Computed properties of PtNbS2Se2 (P3m1)

This crystal was derived from MoReS2Se2 (P3m1; itself made from MoS2 by substitution) by replacing Re by Nb, then replacing Mo by Pt.

PBE+D3(BJ): plane-wave DFT (GPAW), gave the structure

Computing times, on virtual CPUs of a shared Intel Xeon (Granite Rapids) server
Method | k-points | One run
PBE+D3(BJ) (GPAW) | 12×12×3 | 2.1 min on 2 CPUs
r2SCAN+D3(BJ)-ATM (our DFT code) | 12×12×3 | not given
One run is the wall time to compute the 6-atom cell from scratch, at fixed geometry with those k-points, plus any analysis of its bands, orbitals and charges, which differs between methods.

The density of states is a broadened average over interpolated bands, and can be 20% or more from the value at the Fermi level itself. The formation energy's elemental references include the S8 molecule.

The crystal is trigonal (P3m1). Its primitive cell in POSCAR format:
PtNbS2Se2
1.0
1.7014 -2.9469 0
-3.4028 0 0
0 0 -11.5672
S Se Pt Nb
2 2 1 1
Direct
0.6667 0.3333 0.6211
0 0 0.1179
0 0 0.3941
0.6667 0.3333 0.8838
0 0 0.7365
0.6667 0.3333 0.2466

Formation energy (eV/atom): PBE+D3(BJ) gives −0.471
Volume per atom (Å³): PBE+D3(BJ) gives 19.33
Density of states at E_F (states/eV per atom): PBE+D3(BJ) gives 0.62

It has no band gap in PBE+D3(BJ). The tight-binding model GFN1-xTB disagrees on the density of states at E_F, giving 1.39 states/eV per atom.